Tetragonal Pd4Zn5 from first principles

Pd4Zn5 was derived from Cu4Zn5 (I4/mmm) by replacing Cu by Pd.

How was it computed?
Structure relaxed by r2SCAN in the program VASP. Relaxed separately: the machine-learned potential PET-OMat-S.

Computing times, on virtual CPUs of a shared Intel Xeon server
Method | k-points | One run
r2SCAN (VASP) | 9×9×9 | not given
r2SCAN (GPAW) | 9×9×9 | 58 min on 8 CPUs
PET-OMat-S | n/a | under 1 s on 1 CPU
One run is the wall time to compute the 9-atom cell from scratch, at fixed geometry with those k-points, plus any analysis of its bands, orbitals and charges, which differs between methods.

The density of states is a broadened average over interpolated bands, and can be 20% or more from the value at the Fermi level itself.

What does the calculation predict?
Property | Method and value
Formation energy (eV/atom) | r2SCAN gives −0.407, PET-OMat-S gives −0.404
Volume per atom (Å³) | r2SCAN gives 14.30, PET-OMat-S gives 14.78
Bulk modulus (GPa) | PET-OMat-S gives 117
Density of states at E_F (states/eV per atom) | r2SCAN gives 0.34

It has no band gap in r2SCAN.

What is known of its stability?
At 0 K, PET-OMat-S finds no imaginary vibration in a supercell of 72 atoms.

Where are the atoms?
The crystal is tetragonal (I4/mmm). Its primitive cell in extended XYZ format, in Å:
9
Lattice="4.1489 4.1489 1.8695 -4.1489 -4.1489 1.8695 4.1489 -4.1489 -1.8695" pbc="T T T"
Pd 2.776 -2.776 0
Pd 1.373 -1.373 1.87
Pd -1.373 -1.373 1.87
Pd 1.373 1.373 1.87
Zn 0 0 0
Zn 0 -2.714 0
Zn 0 -5.584 0
Zn 2.714 0 0
Zn 5.584 0 0